Relaxed structures: TbSeO3Cl

Films of TbSeO3Cl with (010) faces were cut to different thicknesses. Each has the bulk's composition, and bare surfaces. The in-plane lattice was held at the bulk's, and all atoms relaxed.

TbSeO3Cl (Pnma), spin-polarized, relaxed in PBEsol:
{"group": "Pnma", "cell": {"a": 7.189, "b": 6.986, "c": 8.806}, "sites": [["Cl", "4c", 0.0554, 0.75, 0.32], ["O", "4c", 0.2498, 0.75, 0.6799], ["O", "8d", 0.1446, 0.5729, 0.9327], ["Se", "4c", 0.2057, 0.25, 0.3678], ["Tb", "4c", 0.103, 0.25, 0.9599]]}

TbSeO3Cl (Pnma), spin-polarized, relaxed in r2SCAN:
{"group": "Pnma", "cell": {"a": 7.319, "b": 6.993, "c": 8.846}, "sites": [["Cl", "4c", 0.0588, 0.75, 0.317], ["O", "4c", 0.2472, 0.75, 0.6806], ["O", "8d", 0.1415, 0.5738, 0.9301], ["Se", "4c", 0.2125, 0.25, 0.367], ["Tb", "4c", 0.1079, 0.25, 0.9603]]}

The (010) surface of TbSeO3Cl (Pnma), 3.5 Å film, spin-polarized, relaxed in PBEsol:
12
Lattice="8.8065 0 0 0 7.1892 0 0 0 15.4744" pbc="T T F"
O 8.166 0.921 6.454
O 5.044 4.516 6.454
Cl 2.668 0.698 7.737
O 5.94 1.737 7.737
Se 7.637 1.966 7.737
Tb 4.164 3.001 7.737
Cl 1.735 4.293 7.737
O 7.27 5.331 7.737
Se 5.573 5.561 7.737
Tb 0.239 6.595 7.737
O 8.166 0.921 9.02
O 5.044 4.516 9.02

The (010) surface of TbSeO3Cl (Pnma), 3.5 Å film, spin-polarized, relaxed in r2SCAN:
12
Lattice="8.8438 0 0 0 7.3247 0 0 0 15.4744" pbc="T T F"
O 8.161 0.922 6.464
O 5.105 4.585 6.464
Cl 2.643 0.768 7.737
O 5.966 1.774 7.737
Se 7.656 1.972 7.737
Tb 4.197 3.059 7.737
Cl 1.779 4.431 7.737
O 7.3 5.436 7.737
Se 5.61 5.634 7.737
Tb 0.225 6.721 7.737
O 8.161 0.922 9.011
O 5.105 4.585 9.011

The (010) surface of TbSeO3Cl (Pnma), 7.0 Å film, spin-polarized, relaxed in PBEsol:
24
Lattice="8.8065 0 0 0 7.1892 0 0 0 18.9674" pbc="T T F"
O 7.997 0.461 6.464
O 5.213 4.056 6.464
Cl 2.664 0.448 7.351
Cl 1.739 4.043 7.351
Se 7.541 1.758 7.458
Se 5.669 5.353 7.458
O 5.895 1.476 7.775
O 7.315 5.071 7.775
Tb 4.069 2.699 7.862
Tb 0.335 6.294 7.862
O 8.254 1.034 8.907
O 4.955 4.629 8.907
O 3.851 2.561 10.061
O 0.552 6.155 10.061
Tb 8.472 0.896 11.105
Tb 4.738 4.49 11.105
O 1.492 2.119 11.192
O 2.911 5.713 11.192
Se 3.137 1.837 11.509
Se 1.266 5.431 11.509
Cl 7.067 3.146 11.617
Cl 6.143 6.741 11.617
O 3.594 3.133 12.503
O 0.809 6.728 12.503

The (010) surface of TbSeO3Cl (Pnma), 7.0 Å film, spin-polarized, relaxed in r2SCAN:
24
Lattice="8.8438 0 0 0 7.3247 0 0 0 18.9674" pbc="T T F"
O 8.006 0.479 6.475
O 5.259 4.142 6.475
Cl 2.655 0.494 7.369
Cl 1.767 4.157 7.369
Se 7.581 1.775 7.467
Se 5.685 5.437 7.467
O 5.94 1.531 7.784
O 7.325 5.194 7.784
Tb 4.101 2.753 7.857
Tb 0.321 6.415 7.857
O 8.278 1.04 8.905
O 4.988 4.702 8.905
O 3.856 2.623 10.063
O 0.566 6.285 10.063
Tb 8.523 0.91 11.111
Tb 4.743 4.572 11.111
O 1.519 2.131 11.183
O 2.903 5.794 11.183
Se 3.159 1.887 11.501
Se 1.263 5.55 11.501
Cl 7.077 3.168 11.599
Cl 6.189 6.83 11.599
O 3.584 3.183 12.492
O 0.838 6.846 12.492
